Relaxed structures: TlCdSbBr6

Films of TlCdSbBr6 with (11-20) faces were cut to different thicknesses. Each has the bulk's composition, and bare surfaces. Indices refer to the conventional cell of the ordered crystal (P312). The in-plane lattice was held at the bulk's, and all atoms relaxed.

TlCdSbBr6 (P312), relaxed in r2SCAN+rVV10:
{"group": "P312", "cell": {"a": 7.186, "c": 6.985}, "sites": [["Br", "6l", 0.0042, 0.3727, 0.2668], ["Cd", "1d", "1/3", "2/3", 0.5], ["Sb", "1f", "2/3", "1/3", 0.5], ["Tl", "1a", 0, 0, 0]]}

The (11-20) surface of TlCdSbBr6 (P312), 3.6 Å film, relaxed in HSE06:
9
Lattice="12.5473 0 0 0 7.3911 0 0 0 15.6755" pbc="T T F"
Br 0.27 2.605 6.116
Br 3.397 5.477 6.557
Br 9.176 5.395 6.851
Tl 5.349 0 7.838
Cd 2.051 3.696 7.838
Sb 10.83 3.696 7.838
Br 9.176 1.996 8.824
Br 3.397 1.914 9.119
Br 0.27 4.786 9.56

The (11-20) surface of TlCdSbBr6 (P312), 3.6 Å film, relaxed in PBEsol:
9
Lattice="12.3715 0 0 0 7.0969 0 0 0 15.6755" pbc="T T F"
Br 0.259 2.507 6.113
Br 3.375 5.308 6.562
Br 8.994 5.306 6.926
Tl 5.374 0 7.838
Cd 2.026 3.548 7.838
Sb 10.646 3.548 7.838
Br 8.994 1.791 8.749
Br 3.375 1.789 9.113
Br 0.259 4.59 9.563

The (11-20) surface of TlCdSbBr6 (P312), 3.6 Å film, relaxed in r2SCAN:
9
Lattice="12.5026 0 0 0 7.2275 0 0 0 15.6755" pbc="T T F"
Br 0.262 2.536 6.112
Br 3.396 5.404 6.575
Br 9.103 5.352 6.894
Tl 5.43 0 7.838
Cd 2.044 3.614 7.838
Sb 10.762 3.614 7.838
Br 9.103 1.876 8.782
Br 3.396 1.823 9.1
Br 0.262 4.691 9.564

The (11-20) surface of TlCdSbBr6 (P312), 3.6 Å film, relaxed in r2SCAN+rVV10:
9
Lattice="12.4451 0 0 0 6.9851 0 0 0 15.6755" pbc="T T F"
Br 0.256 2.307 6.189
Br 3.391 5.236 6.524
Br 9.038 5.197 6.846
Tl 5.451 0 7.838
Cd 2.034 3.493 7.838
Sb 10.703 3.493 7.838
Br 9.038 1.788 8.829
Br 3.391 1.749 9.152
Br 0.256 4.678 9.487

The (11-20) surface of TlCdSbBr6 (P312), 7.1 Å film, relaxed in HSE06:
18
Lattice="12.5473 0 0 0 7.3911 0 0 0 19.2466" pbc="T T F"
Br 3.776 5.636 6.376
Br 12.175 6.131 7.081
Br 8.458 5.586 7.256
Sb 10.51 4.138 7.753
Br 0.659 2.503 7.861
Cd 1.945 4.75 7.893
Tl 5.524 6.569 8.814
Br 8.867 1.841 8.902
Br 4.549 2.654 9.046
Br 10.822 4.737 10.201
Br 2.593 5.55 10.345
Tl 11.798 0.823 10.433
Cd 8.219 2.641 11.354
Br 6.932 4.888 11.386
Sb 4.236 3.253 11.493
Br 2.184 1.805 11.99
Br 5.901 1.26 12.165
Br 10.05 1.755 12.871

The (11-20) surface of TlCdSbBr6 (P312), 7.1 Å film, relaxed in PBEsol:
18
Lattice="12.3715 0 0 0 7.0969 0 0 0 19.2466" pbc="T T F"
Br 3.669 5.652 6.414
Br 11.972 6.051 7.337
Br 8.235 5.256 7.397
Br 0.687 2.43 7.949
Sb 10.382 3.9 7.893
Cd 1.923 4.7 7.963
Tl 5.495 6.407 8.814
Br 8.835 1.597 8.853
Br 4.474 2.67 8.867
Tl 11.68 0.69 10.432
Br 10.66 4.427 10.379
Br 2.649 5.499 10.394
Cd 8.109 2.397 11.284
Br 6.872 4.667 11.297
Sb 4.196 3.197 11.354
Br 2.05 1.841 11.849
Br 5.786 1.046 11.91
Br 9.855 1.445 12.833

The (11-20) surface of TlCdSbBr6 (P312), 7.1 Å film, relaxed in r2SCAN:
18
Lattice="12.5026 0 0 0 7.2275 0 0 0 19.2466" pbc="T T F"
Br 3.704 5.763 6.412
Br 12.065 6.045 7.22
Br 8.346 5.279 7.365
Sb 10.481 3.925 7.812
Br 0.755 2.431 7.9
Cd 1.954 4.733 7.94
Tl 5.549 6.558 8.848
Br 8.852 1.607 8.869
Br 4.556 2.782 8.952
Br 10.807 4.446 10.295
Tl 11.8 0.67 10.399
Br 2.6 5.62 10.378
Cd 8.205 2.495 11.307
Br 7.007 4.796 11.347
Sb 4.23 3.303 11.434
Br 2.095 1.948 11.881
Br 5.814 1.182 12.026
Br 9.955 1.464 12.834

The (11-20) surface of TlCdSbBr6 (P312), 7.1 Å film, relaxed in r2SCAN+rVV10:
18
Lattice="12.4451 0 0 0 6.9851 0 0 0 19.2466" pbc="T T F"
Br 3.629 5.76 6.416
Br 11.932 5.843 7.256
Br 8.261 4.915 7.388
Sb 10.448 3.649 7.827
Br 0.845 2.298 7.928
Cd 1.944 4.644 7.95
Tl 5.57 6.415 8.814
Br 8.809 1.365 8.893
Br 4.564 2.82 8.933
Br 10.787 4.165 10.314
Tl 11.793 0.571 10.433
Br 2.587 5.62 10.354
Cd 8.166 2.341 11.297
Br 7.067 4.687 11.318
Sb 4.225 3.336 11.419
Br 2.038 2.07 11.859
Br 5.71 1.142 11.991
Br 9.852 1.225 12.831

The (11-20) surface of TlCdSbBr6 (P312), 10.7 Å film, relaxed in HSE06:
27
Lattice="12.5473 0 0 0 7.3911 0 0 0 22.8178" pbc="T T F"
Br 3.552 4.551 5.921
Br 8.556 5.432 6.689
Br 12.376 5.479 6.73
Tl 5.243 6.564 7.56
Sb 10.453 4.007 7.706
Cd 2.13 3.819 7.913
Br 0.28 2.209 8.722
Br 4.243 2.2 9.056
Br 8.687 2.151 9.354
Br 2.65 5.684 9.816
Br 10.492 5.341 9.913
Br 6.271 5.289 10.469
Tl 0.42 0 11.409
Sb 4.351 3.696 11.409
Cd 8.477 3.696 11.409
Br 6.271 2.102 12.349
Br 10.492 2.05 12.905
Br 2.65 1.707 13.002
Br 8.687 5.24 13.464
Br 4.243 5.191 13.762
Br 0.28 5.182 14.096
Cd 2.13 3.572 14.905
Sb 10.453 3.384 15.111
Tl 5.243 0.827 15.257
Br 12.376 1.912 16.088
Br 8.556 1.959 16.128
Br 3.552 2.84 16.897

The (11-20) surface of TlCdSbBr6 (P312), 10.7 Å film, relaxed in PBEsol:
27
Lattice="12.3715 0 0 0 7.0969 0 0 0 22.8178" pbc="T T F"
Br 3.617 4.448 6.106
Br 8.409 5.257 6.819
Br 12.285 5.314 6.937
Tl 5.421 6.38 7.623
Sb 10.297 3.752 7.84
Cd 2.045 3.743 7.983
Br 0.217 2.055 8.799
Br 4.062 2.016 9.096
Br 8.525 1.983 9.306
Br 2.568 5.456 10.01
Br 10.316 5.087 10.068
Br 6.25 5.177 10.455
Tl 0.279 0 11.409
Sb 4.249 3.548 11.409
Cd 8.279 3.548 11.409
Br 6.25 1.92 12.363
Br 10.316 2.009 12.75
Br 2.568 1.64 12.808
Br 8.525 5.114 13.512
Br 4.062 5.081 13.722
Br 0.217 5.042 14.019
Cd 2.045 3.354 14.834
Sb 10.297 3.345 14.978
Tl 5.421 0.717 15.195
Br 12.285 1.783 15.88
Br 8.409 1.84 15.999
Br 3.617 2.648 16.712

The (11-20) surface of TlCdSbBr6 (P312), 10.7 Å film, relaxed in r2SCAN:
27
Lattice="12.5026 0 0 0 7.2275 0 0 0 22.8178" pbc="T T F"
Br 3.571 4.481 5.965
Br 8.493 5.317 6.806
Br 12.364 5.41 6.869
Tl 5.308 6.464 7.592
Sb 10.401 3.849 7.782
Cd 2.074 3.807 7.928
Br 0.279 2.126 8.806
Br 4.202 2.13 9.049
Br 8.623 2.032 9.309
Br 2.653 5.6 9.893
Br 10.447 5.169 10.02
Br 6.303 5.234 10.465
Tl 0.352 0 11.409
Sb 4.335 3.614 11.409
Cd 8.41 3.614 11.409
Br 6.303 1.994 12.352
Br 10.447 2.059 12.798
Br 2.653 1.628 12.925
Br 8.623 5.195 13.508
Br 4.202 5.097 13.769
Br 0.279 5.101 14.012
Cd 2.074 3.42 14.89
Sb 10.401 3.379 15.035
Tl 5.308 0.763 15.225
Br 12.364 1.817 15.949
Br 8.493 1.91 16.012
Br 3.571 2.746 16.852

The (11-20) surface of TlCdSbBr6 (P312), 10.7 Å film, relaxed in r2SCAN+rVV10:
27
Lattice="12.4451 0 0 0 6.9851 0 0 0 22.8178" pbc="T T F"
Br 3.537 4.338 5.961
Br 8.448 5.196 6.864
Br 12.304 5.337 6.974
Tl 5.338 6.268 7.59
Sb 10.349 3.704 7.822
Cd 2.051 3.739 7.945
Br 0.281 2.044 8.855
Br 4.206 2.059 9.032
Br 8.566 1.9 9.287
Br 2.664 5.477 9.934
Br 10.37 5.013 10.066
Br 6.297 5.14 10.489
Tl 0.301 0 11.409
Sb 4.323 3.493 11.409
Cd 8.341 3.493 11.409
Br 6.297 1.845 12.329
Br 10.37 1.972 12.752
Br 2.664 1.508 12.884
Br 8.566 5.085 13.531
Br 4.206 4.926 13.785
Br 0.281 4.941 13.963
Cd 2.051 3.247 14.873
Sb 10.349 3.281 14.996
Tl 5.338 0.717 15.228
Br 12.304 1.649 15.843
Br 8.448 1.789 15.953
Br 3.537 2.647 16.857

The (11-20) surface of TlCdSbBr6 (P312), 14.3 Å film, relaxed in HSE06:
36
Lattice="12.5473 0 0 0 7.3911 0 0 0 26.389" pbc="T T F"
Br 8.539 5.321 6.332
Br 3.924 4.511 6.447
Br 12.333 5.499 6.563
Sb 10.353 3.818 7.39
Tl 5.8 6.666 7.746
Cd 1.822 4.129 7.829
Br 0.312 1.995 8.021
Br 8.479 1.965 8.667
Br 10.409 5 9.647
Br 3.858 1.684 9.705
Br 6.425 4.97 10.328
Br 2.114 5.112 10.266
Tl 0.519 0.606 10.919
Cd 8.357 3.208 11.045
Sb 4.232 3.401 11.644
Br 10.327 2.023 12.352
Br 6.315 1.974 12.576
Br 2.532 2.044 13.2
Br 8.805 5.347 13.189
Br 0.042 5.417 13.813
Br 4.054 5.368 14.037
Sb 10.505 3.99 14.745
Cd 2.083 4.183 15.344
Tl 6.793 6.785 15.47
Br 8.388 2.279 16.123
Br 0.151 2.422 16.061
Br 4.135 2.391 16.742
Br 10.132 5.708 16.684
Br 2.205 5.426 17.722
Br 6.585 5.396 18.368
Tl 12.074 0.725 18.643
Cd 8.096 3.263 18.56
Sb 4.079 3.573 19
Br 6.06 1.892 19.826
Br 10.197 2.88 19.942
Br 2.266 2.07 20.057

The (11-20) surface of TlCdSbBr6 (P312), 14.3 Å film, relaxed in PBEsol:
36
Lattice="12.3715 0 0 0 7.0969 0 0 0 26.389" pbc="T T F"
Br 8.324 5.168 6.62
Br 3.919 4.334 6.744
Br 12.19 5.308 6.778
Sb 10.185 3.624 7.598
Tl 5.692 6.602 7.907
Cd 1.785 3.883 8.006
Br 0.198 1.814 8.153
Br 8.427 1.761 8.946
Br 3.644 1.388 9.741
Br 10.298 4.805 9.873
Br 6.231 4.753 10.33
Br 1.977 4.74 10.503
Tl 0.638 0.567 11.048
Cd 8.305 3.127 11.241
Sb 4.199 3.243 11.647
Br 6.325 1.763 12.574
Br 10.322 1.913 12.574
Br 8.686 5.24 13.054
Br 2.5 1.857 13.335
Br 4.136 5.184 13.815
Br 0.139 5.334 13.815
Sb 10.385 3.854 14.742
Cd 2.119 3.97 15.149
Tl 6.824 6.53 15.341
Br 8.163 2.356 15.886
Br 0.045 2.344 16.059
Br 4.112 2.292 16.516
Br 9.83 5.709 16.648
Br 2.241 5.336 17.443
Br 6.384 5.283 18.236
Cd 7.97 3.214 18.383
Tl 11.878 0.495 18.482
Sb 4 3.473 18.791
Br 6.004 1.789 19.611
Br 10.105 2.763 19.645
Br 2.138 1.929 19.769

The (11-20) surface of TlCdSbBr6 (P312), 14.3 Å film, relaxed in r2SCAN:
36
Lattice="12.5026 0 0 0 7.2275 0 0 0 26.389" pbc="T T F"
Br 8.492 5.28 6.545
Br 3.98 4.409 6.646
Br 12.345 5.361 6.705
Sb 10.322 3.724 7.527
Tl 5.781 6.731 7.849
Cd 1.858 3.9 7.938
Br 0.254 1.836 8.084
Br 8.511 1.816 8.891
Br 3.726 1.466 9.723
Br 10.423 4.885 9.813
Br 6.295 4.811 10.28
Br 2.041 4.859 10.416
Tl 0.502 0.521 11.019
Cd 8.354 3.177 11.204
Sb 4.217 3.287 11.634
Br 10.367 1.943 12.533
Br 6.338 1.806 12.578
Br 8.717 5.287 13.101
Br 2.466 1.941 13.288
Br 0.086 5.421 13.811
Br 4.115 5.285 13.856
Sb 10.469 3.941 14.755
Cd 2.102 4.051 15.185
Tl 6.753 6.706 15.37
Br 8.292 2.368 15.973
Br 0.043 2.417 16.109
Br 4.172 2.343 16.576
Br 9.977 5.761 16.666
Br 2.26 5.412 17.498
Br 6.506 5.391 18.305
Tl 12.032 0.496 18.54
Cd 8.11 3.328 18.451
Sb 4.071 3.503 18.862
Br 6.094 1.867 19.684
Br 10.231 2.818 19.743
Br 2.24 1.947 19.844

The (11-20) surface of TlCdSbBr6 (P312), 14.3 Å film, relaxed in r2SCAN+rVV10:
36
Lattice="12.4451 0 0 0 6.9851 0 0 0 26.389" pbc="T T F"
Br 8.538 5.214 6.693
Br 4.057 4.165 6.801
Br 12.374 5.093 6.776
Sb 10.323 3.565 7.603
Tl 5.792 6.65 7.884
Cd 1.938 3.564 8.033
Br 0.221 1.598 8.06
Br 8.488 1.629 9.027
Br 3.612 1.269 9.75
Br 10.467 4.672 9.915
Br 6.231 4.693 10.302
Br 1.907 4.581 10.497
Tl 0.425 0.487 11.049
Cd 8.268 3.065 11.256
Sb 4.156 3.159 11.649
Br 6.278 1.661 12.599
Br 10.274 1.819 12.649
Br 8.658 5.182 13.068
Br 2.435 1.803 13.321
Br 4.051 5.166 13.74
Br 0.055 5.324 13.79
Sb 10.378 3.826 14.74
Cd 2.045 3.92 15.133
Tl 6.647 6.498 15.34
Br 8.13 2.404 15.892
Br 0.008 2.292 16.087
Br 4.245 2.314 16.475
Br 9.835 5.716 16.639
Br 2.265 5.356 17.362
Br 6.444 5.387 18.329
Cd 8.16 3.421 18.356
Tl 12.015 0.335 18.505
Sb 4.1 3.42 18.786
Br 6.152 1.892 19.613
Br 10.279 2.821 19.588
Br 2.316 1.771 19.696
